Computed properties of TiReTe4 (P-6m2)

This crystal was built from MoReSe4 (P-6m2; itself made from MoSe2 by substitution) by replacing Mo by Ti, then replacing Se by Te.

How was it computed?
Structure relaxed by rev-vdW-DF2 in the program VASP. Also run on that structure: r2SCAN (VASP).

Computing times, on virtual CPUs of a shared server
Method | k-points | One run
rev-vdW-DF2 (VASP) | 11×11×3 | 5.6 min on 12 CPUs
r2SCAN (VASP) | 11×11×3 | 18 min on 2 CPUs
One run is the wall time to compute the 6-atom cell from scratch, at fixed geometry with those k-points, plus any analysis of its bands, orbitals and charges, which differs between methods.

A machine-learned potential finds that this structure, once disturbed, distorts and gains at least 37 meV per atom. The density of states is a broadened average over interpolated bands, and can be 20% or more from the value at the Fermi level itself. The spins were started parallel, and another order may lie lower.

Where are the atoms?
data_TiReTe4
_symmetry_space_group_name_H-M 'P-6m2'
_symmetry_Int_Tables_number 187
_cell_length_a 3.68
_cell_length_b 3.68
_cell_length_c 13.441
_cell_angle_alpha 90
_cell_angle_beta 90
_cell_angle_gamma 120
loop_
_atom_site_label
_atom_site_fract_x
_atom_site_fract_y
_atom_site_fract_z
Te1 0.3333 0.6667 0.3671
Te2 0.6667 0.3333 0.1255
Ti1 0.6667 0.3333 0.5
Re1 0.3333 0.6667 0

What does the calculation predict?
Property | rev-vdW-DF2 | r2SCAN
Formation energy (eV/atom) | −0.215 | n/a
Spin moment per atom (μB) | 0.02 | 0.13
Volume per atom (Å³) | 26.27 | n/a
Density of states at E_F (states/eV per atom) | 0.70 | 0.48

It has no band gap in rev-vdW-DF2, and the states at the Fermi level are mainly Re d and Ti d.